Crystal record: Y2Rh2PbSi (Imma)

This crystal was derived from CaRhSi (P4/nmm) by replacing Ca by Y, then replacing 50% of the Si by Pb in an ordered pattern.

Our DFT code relaxed the cell in r2SCAN, with our DFT code's soft PAW datasets, plane waves to 500 eV, Gaussian smearing of 0.1 eV. A copy was also relaxed with the hybrid HSE06 (our DFT code) and PBEsol (our DFT code).

Computing times, on virtual CPUs of a shared AMD EPYC server
Method | k-points | One run
r2SCAN (our DFT code) | 6×6×6 | 1.9 min on 1 CPU
PBEsol (our DFT code) | 6×6×6 | 79 s on 1 CPU
SCAN+rVV10 (VASP) | 6×6×6 | not given
r2SCAN+SOC (our DFT code) | 6×6×6 | 1.9 min on 4 CPUs
HSE06 (our DFT code) | 6×6×6 | 92 s on 12 CPUs
HSE03 (our DFT code) | 6×6×6 | 1.7 min on 12 CPUs
One run is the wall time to compute the 12-atom cell from scratch, at fixed geometry with those k-points, plus any analysis of its bands, orbitals and charges, which differs between methods.

HSE06 tends to make a metal's bands too wide and its moments too large, so a GGA is often nearer to measurement. The density of states is a broadened average over interpolated bands, and can be 20% or more from the value at the Fermi level itself.

data_Y2Rh2PbSi
_symmetry_space_group_name_H-M 'Imma'
_symmetry_Int_Tables_number 74
_cell_length_a 6.021
_cell_length_b 6.046
_cell_length_c 13.917
_cell_angle_alpha 90
_cell_angle_beta 90
_cell_angle_gamma 90
loop_
_atom_site_label
_atom_site_fract_x
_atom_site_fract_y
_atom_site_fract_z
Pb1 0 0.25 0.6236
Si1 0 0.25 0.1557
Y1 0 0.25 0.3978
Y2 0 0.75 0.0933
Rh1 0.25 0.01 0.25

Property | Method and value
Formation energy (eV/atom) | r2SCAN gives −0.824, HSE06 gives −0.932, PBEsol gives −0.769
Volume per atom (Å³) | r2SCAN gives 21.11, HSE06 gives 20.97, PBEsol gives 20.50
Bulk modulus (GPa) | HSE06 gives 90, PBEsol gives 93
Density of states within 0.4 eV of E_F (states/eV per atom) | r2SCAN gives 0.66, HSE06 gives 0.43, PBEsol gives 0.70
Shear modulus (GPa) | HSE06 gives 50, PBEsol gives 43

It has no band gap in r2SCAN, and the states at the Fermi level are mainly Y d and Rh d. It has none in HSE06 or HSE03 either.

At 0 K, r2SCAN finds no imaginary vibration at the zone centre. Its r2SCAN energy of mixing from YRhSi and YRhPb in the P4/nmm structure is +59 meV/atom.